Sc6InGaN8 (R3m)

Sc6InGaN8 was derived from Sc6InAlN8 (R3m; itself made from ScN by substitution) by replacing Al by Ga.

r2SCAN: meta-GGA DFT, gave the structure
HSE06: hybrid DFT, at the r2SCAN geometry

Computing times, on virtual CPUs of a shared AMD EPYC server
Method | k-points | One run
r2SCAN | 9×9×9 | 88 s on 2 CPUs
HSE06 | 5×5×5 | 51 s on 4 CPUs
RS-DDH | 5×5×5 | 53 s on 4 CPUs
One run is the wall time to compute the 16-atom cell from scratch, at fixed geometry with those k-points, plus any analysis of its bands, orbitals and charges, which differs between methods. One run of RS-DDH leaves out the run for its permittivity.

For the thermal conductivity, force constants were fitted to randomly displaced supercells, with k-meshes of their own, for the phonons' Boltzmann equation with three-phonon, four-phonon and isotope scattering. The crystal is perfect, ordered and at its 0 K volume, and conduction and scattering by electrons are left out. With r2SCAN or PBEsol, half of about 90 measured crystals came within a fifth and nine in ten within a factor of 2, not counting the softest and most anharmonic, for which no value is given. Heat that tunnels between modes is added, by Wigner's formula. A random alloy can conduct several times less than an ordered one, and tens of times less if its masses differ widely. A learned potential lacks long-range dipole forces, and is typically 10 to 25% from DFT.

data_Sc6InGaN8
_symmetry_space_group_name_H-M 'R3m'
_symmetry_Int_Tables_number 160
_cell_length_a 3.184
_cell_length_b 3.184
_cell_length_c 61.678
_cell_angle_alpha 90
_cell_angle_beta 90
_cell_angle_gamma 120
loop_
_atom_site_label
_atom_site_fract_x
_atom_site_fract_y
_atom_site_fract_z
N1 0 0 0.3115
N2 0 0 0.9361
N3 0 0 0.5611
N4 0 0 0.1896
N5 0 0 0.8153
N6 0 0 0.4372
N7 0 0 0.0624
N8 0 0 0.6869
Ga1 0 0 0.8754
Sc1 0 0 0.9992
Sc2 0 0 0.6238
Sc3 0 0 0.2483
Sc4 0 0 0.5024
Sc5 0 0 0.7501
Sc6 0 0 0.3746
In1 0 0 0.1262

At 0 K, r2SCAN finds no imaginary vibration at the zone centre.

Method | Band gap (eV) | Formation energy (eV/atom) | Volume per atom (Å³) | Mean lattice thermal conductivity at 300 K (W/(m K))
r2SCAN | 0.80 | −1.636 | 11.28 | 8.6
HSE06 | 1.43 | n/a | n/a | n/a

In r2SCAN the gap is indirect; the valence edge is mainly N p; the conduction edge is mainly Sc d. PBEsol in a DFT program disagrees on the band gap, giving 0.36 eV.